Relaxed structures from a DFT study of Li on Si's site in SiC (F-43m)

They can include metastable forms and reference structures, such as a clean host or a free molecule. Learned potentials proposed many of the starting structures, and made any amorphous part.

A periodic cell (C72LiSi71, atomic moments summing to 1.7 μB), relaxed in r2SCAN:
144
Lattice="-8.7134 -6.535 6.535 -8.7134 -6.535 -6.535 8.7134 -6.535 6.535" pbc="T T T"
Si -6.527 -6.546 -4.348
C -7.622 -7.628 -3.263
C -5.434 -5.445 -3.256
Si -8.711 -10.898 -2.17
Si -10.889 -8.713 -2.178
Si -6.533 -8.716 -2.175
Si -8.713 -6.535 -2.18
Si -4.351 -6.538 -2.174
C -5.443 -11.981 -1.088
C -11.979 -9.802 -1.09
C -7.622 -9.804 -1.086
C -3.278 -9.789 -1.09
C -9.8 -7.624 -1.089
C -5.448 -7.621 -1.088
C -3.265 -5.447 -1.088
Si -13.073 -13.069 0.001
Si -4.353 -13.069 0
Li 0.001 -13.065 0.002
Si -10.894 -10.893 0
Si -6.532 -10.892 0.002
Si -2.187 -10.881 0.011
Si -8.713 -8.715 0.001
Si -4.361 -8.706 0.003
Si 0 -8.713 0
Si -6.539 -6.535 0
Si -2.174 -6.534 -0.001
Si -4.362 -4.362 -0.004
Si 0.001 -4.355 0
Si -2.187 -2.187 -0.01
C -11.982 -11.982 1.089
C -7.623 -11.983 1.086
C -3.271 -11.975 1.093
C -9.803 -9.806 1.087
C -5.446 -9.8 1.09
C -1.092 -9.796 1.093
C -7.625 -7.624 1.09
C -3.264 -7.621 1.087
C 1.087 -7.624 1.091
C -5.449 -5.447 1.086
C -1.087 -5.445 1.09
C -3.28 -3.281 1.09
C 1.092 -3.272 1.093
C 1.205 -11.865 1.204
C -1.204 -1.204 1.204
Si -4.355 -15.247 2.178
Si -10.893 -13.071 2.177
Si -6.532 -13.068 2.177
Si -2.186 -13.058 2.186
Si -13.07 -10.892 2.177
Si -8.716 -10.899 2.172
Si -4.36 -10.887 2.182
Si -0.009 -10.881 2.187
Si -10.892 -8.716 2.175
Si -6.536 -8.713 2.179
Si -2.18 -8.709 2.181
Si 2.178 -8.713 2.179
Si -8.713 -6.534 2.179
Si -4.352 -6.531 2.172
Si 0 -6.534 2.181
Si -2.176 -4.356 2.179
Si 2.179 -4.36 2.182
Si 0.009 -2.187 2.187
C -11.979 -14.16 3.268
C -7.622 -14.156 3.265
C -3.277 -14.159 3.281
C -9.803 -11.984 3.266
C -5.446 -11.98 3.269
C -1.091 -11.977 3.272
C -11.98 -9.804 3.266
C -7.624 -9.817 3.255
C -3.267 -9.8 3.27
C 1.088 -9.788 3.281
C -9.805 -7.627 3.262
C -5.433 -7.624 3.256
C -1.091 -7.62 3.271
C 3.267 -7.624 3.267
C -3.266 -5.445 3.267
C 1.091 -5.448 3.271
C -1.087 -3.281 3.281
C 3.268 -3.269 3.27
Si -8.722 -8.722 4.347
Si -6.527 -6.523 4.348
Si -10.889 -15.248 4.356
Si -6.533 -15.244 4.355
Si -8.712 -13.07 4.356
Si -4.361 -13.066 4.363
Si -10.892 -10.895 4.353
Si -6.535 -10.892 4.358
Si -2.179 -10.889 4.361
Si 2.177 -10.891 4.355
Si -4.357 -8.712 4.359
Si -0.002 -8.705 4.364
Si 4.354 -8.716 4.354
Si -2.181 -6.533 4.359
Si 2.181 -6.535 4.359
Si -4.354 -4.353 4.354
Si 4.358 -4.357 4.358
C -9.918 -18.4 5.331
C -7.508 -7.739 5.331
C -7.622 -16.332 5.442
C -9.801 -14.159 5.445
C -5.447 -14.157 5.448
C -7.625 -11.981 5.446
C -3.264 -11.983 5.449
C 1.088 -11.98 5.445
C -9.805 -9.807 5.442
C -5.433 -9.815 5.447
C -1.09 -9.799 5.448
C 3.266 -9.803 5.444
C -3.27 -7.623 5.448
C 1.09 -7.621 5.449
C 5.441 -7.628 5.442
C -5.442 -5.441 5.442
C -1.089 -5.449 5.45
Si -6.526 -17.416 6.524
Si -4.35 -15.243 6.532
Si -6.538 -13.07 6.536
Si -2.173 -13.07 6.536
Si -4.351 -10.897 6.539
Si 0 -10.89 6.534
Si -6.526 -8.721 6.546
Si -2.18 -8.712 6.537
Si 2.181 -8.711 6.535
Si 0 -6.535 6.536
C -5.433 -16.325 7.625
C -3.264 -14.156 7.623
C -5.448 -11.982 7.624
C -1.087 -11.979 7.625
C -3.266 -9.803 7.626
C 1.091 -9.8 7.621
C -5.441 -7.628 7.628
C -1.089 -7.621 7.621
C 3.27 -7.622 7.624
Si -4.361 -13.073 8.708
Si -2.176 -10.892 8.714
Si 2.18 -10.888 8.709
Si -4.354 -8.717 8.717
Si 0.003 -8.706 8.707
C -3.278 -11.981 9.791
C 1.092 -11.976 9.797
C -1.087 -9.789 9.79
C 3.268 -9.8 9.801
Si -2.185 -13.081 10.884
Si 0.01 -10.882 10.882

A periodic cell (C36LiSi35, charge +1, net moment 2 μB), relaxed in HSE06:
72
Lattice="0 -4.3567 8.7134 8.7134 0 4.3567 -4.3567 8.7134 0" pbc="T T T"
C -1.092 3.273 1.093
C 1.217 1.213 1.213
Si 2.202 -0.024 2.197
Si -0.023 2.196 2.195
Si -2.178 4.359 2.188
Si 2.176 4.355 2.176
Si 0.003 6.527 2.178
C 1.095 -1.09 3.273
C -1.092 1.096 3.269
C 3.28 1.093 3.278
C 1.098 3.276 3.275
C -1.086 5.446 3.269
C 3.263 5.444 3.268
C 1.087 7.623 3.266
Si 2.157 6.516 4.335
Si 0.006 0.011 4.351
Si 4.363 0 4.364
Si -2.18 2.186 4.359
Si 2.183 2.181 4.361
Si 6.511 2.208 4.378
Si 0.002 4.358 4.351
Si 4.35 4.365 4.364
Si -2.168 6.537 4.359
C 3.273 -1.087 5.446
C 1.094 1.091 5.442
C -1.074 3.263 5.432
C 3.268 3.272 5.449
C -3.262 5.448 5.444
C 5.444 1.095 5.451
C 1.087 5.44 5.452
C 5.448 5.445 5.452
C 3.133 7.49 5.594
Si 4.361 -2.172 6.533
Si 0.022 -2.15 6.51
Si 2.185 0.007 6.529
Si 0.006 2.176 6.533
Si 4.353 2.187 6.541
Si -2.151 4.374 6.51
Si 2.18 4.354 6.54
Si 6.51 0.023 6.563
Si 4.378 6.511 6.567
C -3.122 3.132 7.491
C 1.098 -1.087 7.618
C 5.432 -1.09 7.637
C -1.072 1.073 7.62
C 3.267 1.093 7.624
C 1.087 3.266 7.623
C 5.446 3.269 7.629
C -1.084 5.447 7.618
C 3.264 5.431 7.644
Si 2.199 -2.163 8.686
Si 6.534 -2.176 8.714
Si 0.01 -0.007 8.715
Si 4.349 0.005 8.712
Si -2.15 2.151 8.734
Si 2.173 2.175 8.709
Si -0.002 4.352 8.706
Si 4.36 4.351 8.723
C 5.432 -3.262 9.793
C 3.275 -1.078 9.808
C 7.621 -1.072 9.785
C 1.091 1.085 9.802
C 5.449 1.086 9.798
C -1.083 3.262 9.803
C 3.263 3.262 9.803
Si 4.356 -2.174 10.894
Si 6.536 0.003 10.892
Si 4.331 2.156 10.873
Si 2.156 4.337 10.871
C 7.488 -3.119 11.844
C 5.431 -1.07 11.979
Li 4.307 4.302 13.025

A periodic cell (C36LiSi35, net moment 3 μB), relaxed in HSE06:
72
Lattice="0 -4.3567 8.7134 8.7134 0 4.3567 -4.3567 8.7134 0" pbc="T T T"
Li 0.001 0.008 0.003
C -1.089 3.27 1.09
C 1.208 1.205 1.206
Si 2.193 -0.01 2.192
Si -0.008 2.191 2.189
Si -2.176 4.358 2.18
Si 2.18 4.359 2.18
Si 0.001 6.531 2.178
C 1.093 -1.092 3.269
C -1.087 1.092 3.263
C 3.281 1.093 3.282
C 1.097 3.281 3.278
C -1.088 5.446 3.269
C 3.266 5.447 3.268
C 1.086 7.622 3.268
Si 2.166 6.522 4.346
Si 0.004 0.005 4.351
Si 4.361 0 4.364
Si -2.174 2.18 4.353
Si 2.184 2.184 4.36
Si 6.524 2.192 4.367
Si 0.003 4.358 4.355
Si 4.353 4.363 4.359
Si -2.175 6.535 4.358
C 3.268 -1.09 5.447
C 1.094 1.088 5.44
C -1.076 3.261 5.429
C -3.267 5.443 5.442
C 5.448 5.444 5.448
C 5.446 1.09 5.45
C 3.271 3.272 5.451
C 1.081 5.441 5.453
C 3.152 7.508 5.563
Si 0.01 -2.167 6.521
Si 4.353 -2.178 6.537
Si 2.18 0.003 6.534
Si 6.524 0.009 6.548
Si 0.005 2.176 6.53
Si 4.357 2.182 6.538
Si -2.168 4.363 6.521
Si 2.177 4.355 6.537
Si 4.368 6.522 6.549
C -3.152 3.151 7.51
C 1.093 -1.09 7.619
C 5.428 -1.093 7.633
C -1.075 1.077 7.618
C 3.267 1.091 7.623
C 1.086 3.265 7.625
C 5.449 3.268 7.625
C -1.092 5.442 7.622
C 3.261 5.434 7.638
Si 2.19 -2.168 8.701
Si 6.529 -2.178 8.714
Si 0.006 -0.005 8.713
Si 4.354 0.003 8.713
Si -2.165 2.165 8.724
Si 2.177 2.176 8.712
Si -0.006 4.353 8.709
Si 4.357 4.351 8.716
C 5.428 -3.265 9.794
C 3.277 -1.073 9.806
C 7.621 -1.077 9.786
C 1.09 1.086 9.802
C 5.451 1.087 9.791
C -1.088 3.263 9.804
C 3.265 3.262 9.802
Si 4.355 -2.171 10.894
Si 6.536 0.003 10.888
Si 4.345 2.165 10.881
Si 2.164 4.345 10.879
C 7.505 -3.153 11.862
C 5.437 -1.073 11.979

A periodic cell (C36LiSi35, charge -1, net moment 2 μB), relaxed in HSE06:
72
Lattice="0 -4.3567 8.7134 8.7134 0 4.3567 -4.3567 8.7134 0" pbc="T T T"
C -1.092 3.271 1.087
C 1.226 1.225 1.222
Si 2.188 -0.017 2.197
Si -0.018 2.193 2.187
Si -2.181 4.355 2.179
Si 2.177 4.362 2.185
Si 0.01 6.539 2.188
C 1.089 -1.093 3.271
C -1.093 1.095 3.259
C 3.28 1.09 3.281
C 1.09 3.28 3.279
C -1.089 5.447 3.267
C 3.258 5.446 3.275
C 1.095 7.626 3.272
Si -0.003 0.009 4.343
Si 6.552 2.165 4.33
Si 4.375 0 4.363
Li 8.657 0 4.359
Si 2.182 2.182 4.358
Si 0 4.362 4.359
Si 4.353 4.364 4.358
Si -2.182 6.537 4.357
Si 2.195 6.554 4.387
C 3.269 -1.088 5.445
C 1.089 1.093 5.441
C 5.454 1.089 5.446
C -1.086 3.261 5.431
C 3.267 3.269 5.45
C -3.27 5.45 5.44
C 1.077 5.435 5.446
C 5.443 5.439 5.456
C 3.21 7.537 5.534
Si -0.026 -2.179 6.533
Si 4.361 -2.175 6.533
Si 2.178 0.003 6.529
Si 6.555 -0.026 6.515
Si -0.003 2.176 6.533
Si 4.364 2.176 6.53
Si -2.176 4.372 6.515
Si 2.177 4.361 6.541
Si 4.332 6.537 6.536
C -3.135 3.131 7.493
C 1.091 -1.085 7.613
C 5.428 -1.087 7.633
C -1.08 1.074 7.622
C 3.264 1.094 7.621
C 1.08 3.265 7.623
C 5.445 3.265 7.626
C -1.097 5.446 7.616
C 3.269 5.421 7.649
Si 2.187 -2.16 8.693
Si 6.53 -2.179 8.712
Si 0.006 -0.01 8.714
Si 4.354 -0.001 8.707
Si -2.171 2.156 8.736
Si 2.175 2.182 8.715
Si 6.532 2.174 8.709
Si 4.352 4.347 8.725
Si -0.009 4.359 8.711
C 5.426 -3.273 9.789
C 3.272 -1.072 9.807
C 7.626 -1.066 9.775
C 1.088 1.088 9.803
C 5.442 1.082 9.792
C -1.09 3.261 9.806
C 3.26 3.26 9.809
Si 4.36 -2.175 10.891
Si 6.532 -0.005 10.886
Si 4.334 2.161 10.884
Si 2.194 4.383 10.91
C 7.562 -3.177 11.891
C 5.431 -1.073 11.984

A periodic cell (C36LiSi35, charge -2, net moment 1 μB), relaxed in HSE06:
72
Lattice="0 -4.3567 8.7134 8.7134 0 4.3567 -4.3567 8.7134 0" pbc="T T T"
C -1.094 3.272 1.086
C 1.228 1.223 1.223
Si 2.191 -0.024 2.186
Si -0.02 2.19 2.182
Si -2.185 4.363 2.172
Si 2.188 4.368 2.186
Si 0.008 6.539 2.183
C 1.091 -1.097 3.269
C -1.093 1.094 3.259
C 3.281 1.087 3.278
C 1.094 3.281 3.272
C -1.088 5.446 3.266
C 3.261 5.456 3.275
C 1.093 7.625 3.272
Si -0.001 0.006 4.34
Si 6.545 2.169 4.326
Si 4.375 -0.001 4.363
Si 2.183 2.182 4.355
Si 0 4.356 4.359
Si 4.349 4.375 4.356
Si -2.185 6.528 4.362
Si 2.2 6.561 4.393
C 3.269 -1.091 5.445
C 1.093 1.09 5.439
C 5.448 1.092 5.449
C -1.077 3.266 5.426
C 3.265 3.269 5.449
C -3.267 5.441 5.446
C 1.077 5.432 5.442
C 5.443 5.446 5.448
C 3.194 7.549 5.54
Si -0.029 -2.192 6.541
Si 2.179 -0.001 6.532
Si 6.55 -0.03 6.517
Si -0.007 2.174 6.533
Si 4.364 2.178 6.532
Si -2.199 4.321 6.547
Si 2.175 4.361 6.541
Si 0.004 6.53 6.536
Si 4.326 6.547 6.521
C 1.097 -1.093 7.614
C 5.425 -1.086 7.633
C -1.069 1.064 7.627
C 3.264 1.093 7.623
C -3.174 3.188 7.553
C 1.084 3.261 7.626
C 5.446 3.267 7.626
C -1.093 5.437 7.611
C 3.27 5.423 7.645
Si 2.192 -2.173 8.689
Si 6.531 -2.177 8.71
Si 0.007 -0.011 8.709
Si 4.359 0.001 8.713
Si -2.195 2.185 8.685
Si 2.183 2.185 8.725
Si 6.535 2.174 8.715
Si 4.352 4.35 8.73
Si -0.011 4.357 8.71
C 5.427 -3.273 9.787
C 3.272 -1.075 9.804
C 7.631 -1.07 9.775
C 1.091 1.085 9.804
C 5.439 1.079 9.791
C -1.085 3.255 9.8
C 3.268 3.261 9.816
Si 4.363 -2.172 10.889
Si 6.535 -0.002 10.885
Si 4.387 2.198 10.92
Si 2.199 4.388 10.916
C 7.543 -3.165 11.9
C 5.424 -1.066 11.985
Li 4.302 4.302 13.015

A periodic cell (C36LiSi35, charge -3), relaxed in HSE06:
72
Lattice="0 -4.3567 8.7134 8.7134 0 4.3567 -4.3567 8.7134 0" pbc="T T T"
C -1.086 3.267 1.088
C 1.177 1.173 1.177
Si 2.159 0.031 2.158
Si 0.035 2.161 2.155
Si -2.175 4.359 2.166
Si 2.189 4.363 2.189
Si 0.001 6.546 2.179
C 1.092 -1.09 3.264
C -1.083 1.095 3.256
C 3.288 1.083 3.291
C 1.092 3.289 3.281
C -1.089 5.448 3.266
C 3.264 5.455 3.271
C 1.09 7.624 3.272
Si -0.001 0.005 4.335
Si 6.556 2.162 4.325
Si 4.373 0.003 4.364
Si -2.166 2.172 4.353
Si 2.184 2.184 4.351
Si 0.005 4.356 4.359
Si 4.354 4.378 4.354
Si -2.188 6.535 4.355
Si 2.199 6.557 4.391
C 3.268 -1.091 5.449
C 1.093 1.089 5.441
C -1.075 3.269 5.426
C -3.265 5.442 5.445
C 1.068 5.431 5.447
C 5.448 5.448 5.448
C 5.453 1.089 5.454
C 3.268 3.273 5.451
C 3.182 7.535 5.534
Si 2.173 -0.007 6.539
Si 6.561 -0.033 6.516
Si -0.006 2.176 6.532
Si 4.367 2.178 6.532
Si 2.175 4.364 6.541
Si -0.003 6.527 6.544
Si 4.326 6.555 6.515
Si -0.032 -2.2 6.55
Si -2.203 4.322 6.556
C -3.181 3.177 7.539
C 1.097 -1.099 7.621
C 5.424 -1.086 7.635
C -1.067 1.066 7.627
C 3.265 1.092 7.622
C 1.084 3.264 7.626
C 5.451 3.267 7.624
C -1.101 5.443 7.62
C 3.273 5.423 7.646
Si 2.158 -2.204 8.746
Si 6.529 -2.179 8.712
Si 0.008 -0.016 8.71
Si 4.359 -0.001 8.719
Si -2.198 2.197 8.682
Si 2.182 2.183 8.722
Si 4.355 4.349 8.73
Si -0.022 4.36 8.71
C 5.42 -3.273 9.784
C 3.277 -1.067 9.8
C 7.631 -1.071 9.777
C 1.091 1.087 9.804
C 5.446 1.078 9.778
C -1.092 3.263 9.804
C 3.266 3.26 9.811
Si 4.354 -2.171 10.894
Si 6.536 0.002 10.884
Si 4.391 2.197 10.914
Si 2.195 4.389 10.913
C 7.534 -3.177 11.891
C 5.429 -1.065 11.987
Li 8.71 -4.351 13.068

A periodic cell (C36LiSi35, charge +1, net moment 2 μB), relaxed in DD-RSH-CAM:
72
Lattice="0 -4.3567 8.7134 8.7134 0 4.3567 -4.3567 8.7134 0" pbc="T T T"
C -1.092 3.273 1.093
C 1.217 1.213 1.213
Si 2.202 -0.024 2.197
Si -0.023 2.196 2.195
Si -2.178 4.359 2.188
Si 2.176 4.356 2.176
Si 0.003 6.527 2.178
C 1.095 -1.09 3.273
C -1.092 1.096 3.269
C 3.28 1.093 3.278
C 1.099 3.276 3.276
C -1.086 5.446 3.269
C 3.263 5.445 3.268
C 1.087 7.623 3.266
Si 2.157 6.516 4.335
Si 0.006 0.011 4.351
Si 4.364 0 4.364
Si -2.18 2.185 4.359
Si 2.183 2.181 4.361
Si 6.511 2.208 4.377
Si 0.002 4.358 4.351
Si 4.35 4.365 4.364
Si -2.168 6.537 4.36
C 3.273 -1.087 5.446
C 1.094 1.091 5.442
C -1.074 3.263 5.432
C 3.268 3.272 5.449
C -3.263 5.448 5.444
C 5.444 1.095 5.451
C 1.087 5.44 5.452
C 5.448 5.445 5.452
C 3.134 7.491 5.594
Si 4.361 -2.172 6.533
Si 0.022 -2.15 6.51
Si 2.185 0.007 6.53
Si 0.006 2.176 6.533
Si 4.353 2.187 6.54
Si -2.151 4.374 6.51
Si 2.18 4.354 6.54
Si 6.51 0.022 6.563
Si 4.378 6.511 6.567
C -3.122 3.132 7.491
C 1.098 -1.087 7.618
C 5.431 -1.09 7.637
C -1.072 1.072 7.62
C 3.267 1.093 7.624
C 1.087 3.266 7.623
C 5.446 3.269 7.629
C -1.084 5.447 7.618
C 3.264 5.431 7.644
Si 2.199 -2.163 8.687
Si 6.534 -2.176 8.714
Si 0.01 -0.007 8.715
Si 4.349 0.005 8.712
Si -2.15 2.151 8.734
Si 2.173 2.175 8.709
Si -0.002 4.352 8.706
Si 4.36 4.351 8.723
C 5.432 -3.262 9.793
C 3.276 -1.078 9.808
C 7.621 -1.072 9.785
C 1.091 1.085 9.802
C 5.449 1.086 9.798
C -1.083 3.262 9.803
C 3.263 3.262 9.804
Si 4.356 -2.174 10.894
Si 6.536 0.003 10.892
Si 4.331 2.157 10.873
Si 2.156 4.338 10.871
C 7.488 -3.119 11.844
C 5.431 -1.07 11.978
Li 4.307 4.302 13.025

A periodic cell (C36LiSi35, net moment 3 μB), relaxed in DD-RSH-CAM:
72
Lattice="0 -4.3567 8.7134 8.7134 0 4.3567 -4.3567 8.7134 0" pbc="T T T"
Li 0.001 0.008 0.002
C -1.091 3.269 1.093
C 1.21 1.206 1.206
Si 2.195 -0.01 2.189
Si -0.009 2.189 2.189
Si -2.179 4.356 2.184
Si 2.178 4.354 2.177
Si 0.001 6.53 2.177
C 1.095 -1.089 3.271
C -1.092 1.097 3.267
C 3.284 1.09 3.281
C 1.094 3.279 3.279
C -1.088 5.445 3.267
C 3.261 5.443 3.266
C 1.087 7.62 3.264
Si 0.003 0.009 4.349
Si 2.169 6.526 4.346
Si 4.368 0 4.363
Si -2.181 2.181 4.36
Si 2.183 2.181 4.357
Si 6.524 2.192 4.368
Si 0.001 4.356 4.355
Si 4.351 4.366 4.361
Si -2.172 6.537 4.357
C 3.273 -1.089 5.445
C 1.092 1.09 5.442
C -1.079 3.263 5.43
C 3.266 3.272 5.449
C -3.264 5.447 5.442
C 1.083 5.439 5.447
C 5.445 1.094 5.453
C 5.448 5.443 5.452
C 3.153 7.509 5.564
Si 0.012 -2.165 6.521
Si 4.361 -2.176 6.533
Si 2.183 0.003 6.529
Si 6.525 0.012 6.547
Si -0.001 2.175 6.532
Si 4.354 2.184 6.538
Si -2.17 4.364 6.522
Si 2.178 4.359 6.538
Si 4.37 6.525 6.55
C -3.153 3.15 7.51
C 1.098 -1.09 7.617
C 5.432 -1.091 7.634
C -1.077 1.074 7.624
C 3.265 1.091 7.623
C 1.085 3.265 7.621
C 5.444 3.267 7.628
C -1.089 5.446 7.614
C 3.268 5.434 7.639
Si 2.193 -2.17 8.699
Si 6.533 -2.177 8.713
Si 0.007 -0.011 8.713
Si 4.353 0.002 8.712
Si -2.167 2.165 8.726
Si 2.173 2.176 8.71
Si -0.008 4.354 8.705
Si 4.356 4.351 8.724
C 5.431 -3.268 9.789
C 3.278 -1.076 9.804
C 7.623 -1.074 9.787
C 1.088 1.083 9.801
C 5.445 1.084 9.796
C -1.086 3.262 9.803
C 3.261 3.259 9.802
Si 4.358 -2.175 10.892
Si 6.535 0.002 10.892
Si 4.342 2.166 10.884
Si 2.166 4.346 10.88
C 7.507 -3.15 11.863
C 5.433 -1.074 11.982

A periodic cell (C36LiSi35, charge -1, net moment 2 μB), relaxed in DD-RSH-CAM:
72
Lattice="0 -4.3567 8.7134 8.7134 0 4.3567 -4.3567 8.7134 0" pbc="T T T"
C -1.093 3.271 1.087
C 1.225 1.225 1.222
Si 2.188 -0.017 2.197
Si -0.018 2.193 2.187
Si -2.181 4.355 2.179
Si 2.177 4.362 2.185
Si 0.01 6.539 2.188
C 1.089 -1.094 3.271
C -1.093 1.095 3.259
C 3.28 1.09 3.281
C 1.09 3.28 3.279
C -1.089 5.447 3.267
C 3.258 5.446 3.276
C 1.096 7.626 3.272
Si -0.003 0.009 4.342
Si 6.552 2.165 4.33
Si 4.375 0 4.363
Li 8.657 0 4.359
Si 2.182 2.182 4.358
Si 0 4.362 4.359
Si 4.353 4.364 4.358
Si -2.182 6.537 4.357
Si 2.195 6.553 4.388
C 3.269 -1.088 5.444
C 1.089 1.093 5.441
C 5.454 1.089 5.446
C -1.086 3.261 5.43
C 3.267 3.269 5.45
C -3.271 5.45 5.44
C 1.077 5.435 5.446
C 5.442 5.439 5.456
C 3.211 7.537 5.533
Si -0.026 -2.178 6.533
Si 4.362 -2.175 6.533
Si 2.178 0.003 6.53
Si 6.555 -0.026 6.516
Si -0.003 2.177 6.533
Si 4.365 2.175 6.53
Si -2.176 4.372 6.515
Si 2.177 4.361 6.54
Si 4.331 6.537 6.536
C -3.135 3.131 7.494
C 1.091 -1.085 7.613
C 5.428 -1.087 7.633
C -1.08 1.074 7.622
C 3.264 1.093 7.621
C 1.08 3.265 7.623
C 5.445 3.265 7.626
C -1.097 5.446 7.616
C 3.269 5.421 7.649
Si 2.187 -2.16 8.694
Si 6.53 -2.179 8.712
Si 0.006 -0.01 8.714
Si 4.354 -0.001 8.707
Si -2.171 2.156 8.735
Si 2.175 2.182 8.715
Si 6.532 2.174 8.709
Si 4.352 4.347 8.725
Si -0.009 4.359 8.71
C 5.426 -3.273 9.789
C 3.272 -1.072 9.807
C 7.626 -1.066 9.775
C 1.087 1.088 9.803
C 5.442 1.082 9.792
C -1.09 3.262 9.806
C 3.26 3.26 9.81
Si 4.36 -2.175 10.891
Si 6.532 -0.005 10.887
Si 4.334 2.161 10.884
Si 2.193 4.383 10.909
C 7.563 -3.178 11.891
C 5.431 -1.073 11.984

A periodic cell (C36LiSi35, charge -2, net moment 1 μB), relaxed in DD-RSH-CAM:
72
Lattice="0 -4.3567 8.7134 8.7134 0 4.3567 -4.3567 8.7134 0" pbc="T T T"
C -1.095 3.272 1.086
C 1.228 1.224 1.223
Si 2.191 -0.024 2.187
Si -0.02 2.19 2.182
Si -2.185 4.363 2.171
Si 2.188 4.368 2.186
Si 0.008 6.539 2.183
C 1.09 -1.097 3.268
C -1.093 1.094 3.259
C 3.281 1.087 3.279
C 1.094 3.281 3.273
C -1.088 5.445 3.266
C 3.261 5.456 3.275
C 1.094 7.625 3.272
Si -0.001 0.007 4.34
Si 6.545 2.17 4.325
Si 4.375 -0.001 4.363
Si 2.183 2.182 4.355
Si 0 4.356 4.359
Si 4.349 4.375 4.356
Si -2.185 6.527 4.362
Si 2.2 6.561 4.393
C 3.269 -1.091 5.444
C 1.093 1.09 5.44
C 5.449 1.091 5.449
C -1.077 3.266 5.426
C 3.265 3.269 5.449
C -3.268 5.44 5.446
C 1.077 5.432 5.442
C 5.443 5.447 5.448
C 3.196 7.551 5.539
Si -0.029 -2.192 6.541
Si 2.179 -0.001 6.532
Si 6.55 -0.03 6.517
Si -0.007 2.174 6.533
Si 4.364 2.178 6.532
Si -2.2 4.32 6.547
Si 2.175 4.361 6.541
Si 0.004 6.53 6.536
Si 4.325 6.547 6.521
C 1.096 -1.093 7.614
C 5.425 -1.086 7.633
C -1.069 1.064 7.627
C 3.264 1.093 7.624
C -3.175 3.189 7.554
C 1.084 3.261 7.626
C 5.446 3.267 7.626
C -1.094 5.437 7.611
C 3.271 5.423 7.645
Si 2.192 -2.173 8.689
Si 6.531 -2.177 8.71
Si 0.008 -0.011 8.709
Si 4.359 0.001 8.713
Si -2.195 2.185 8.684
Si 2.183 2.185 8.725
Si 6.535 2.174 8.715
Si 4.351 4.35 8.73
Si -0.011 4.357 8.71
C 5.427 -3.274 9.787
C 3.272 -1.075 9.804
C 7.631 -1.07 9.775
C 1.091 1.085 9.804
C 5.439 1.079 9.791
C -1.086 3.255 9.8
C 3.268 3.261 9.817
Si 4.363 -2.172 10.889
Si 6.535 -0.001 10.886
Si 4.388 2.198 10.92
Si 2.199 4.388 10.915
C 7.544 -3.166 11.901
C 5.424 -1.066 11.986
Li 4.302 4.303 13.016

A periodic cell (C36LiSi35, charge -3), relaxed in DD-RSH-CAM:
72
Lattice="0 -4.3567 8.7134 8.7134 0 4.3567 -4.3567 8.7134 0" pbc="T T T"
C -1.085 3.266 1.087
C 1.175 1.172 1.176
Si 2.159 0.032 2.158
Si 0.036 2.161 2.155
Si -2.175 4.359 2.165
Si 2.19 4.364 2.19
Si 0.001 6.547 2.179
C 1.092 -1.09 3.263
C -1.083 1.095 3.254
C 3.289 1.083 3.291
C 1.092 3.29 3.281
C -1.089 5.448 3.266
C 3.264 5.457 3.272
C 1.091 7.624 3.272
Si -0.001 0.006 4.335
Si 6.555 2.162 4.324
Si 4.373 0.003 4.365
Si -2.166 2.172 4.352
Si 2.184 2.185 4.351
Si 0.005 4.356 4.359
Si 4.354 4.378 4.354
Si -2.189 6.535 4.355
Si 2.198 6.557 4.393
C 3.267 -1.092 5.449
C 1.093 1.089 5.441
C -1.076 3.269 5.426
C -3.266 5.442 5.446
C 1.067 5.431 5.447
C 5.448 5.449 5.448
C 5.455 1.088 5.454
C 3.269 3.273 5.451
C 3.184 7.536 5.532
Si -0.033 -2.2 6.55
Si 2.173 -0.007 6.539
Si 6.56 -0.034 6.516
Si -0.006 2.176 6.532
Si 4.367 2.177 6.531
Si 2.175 4.364 6.541
Si -0.003 6.526 6.545
Si 4.325 6.554 6.515
Si -2.203 4.32 6.555
C -3.183 3.178 7.541
C 1.097 -1.1 7.621
C 5.424 -1.086 7.635
C -1.067 1.066 7.627
C 3.266 1.092 7.622
C 1.083 3.264 7.626
C 5.451 3.267 7.624
C -1.103 5.442 7.62
C 3.274 5.423 7.647
Si 2.159 -2.203 8.747
Si 6.528 -2.179 8.712
Si 0.009 -0.016 8.71
Si 4.36 -0.001 8.719
Si -2.197 2.197 8.681
Si 2.182 2.184 8.723
Si 4.355 4.348 8.73
Si -0.022 4.36 8.71
C 5.419 -3.274 9.784
C 3.276 -1.066 9.8
C 7.631 -1.071 9.776
C 1.091 1.088 9.805
C 5.446 1.078 9.777
C -1.093 3.264 9.804
C 3.266 3.26 9.812
Si 4.354 -2.17 10.894
Si 6.536 0.002 10.884
Si 4.392 2.196 10.914
Si 2.194 4.39 10.913
C 7.535 -3.179 11.892
C 5.429 -1.064 11.987
Li 8.71 -4.351 13.068
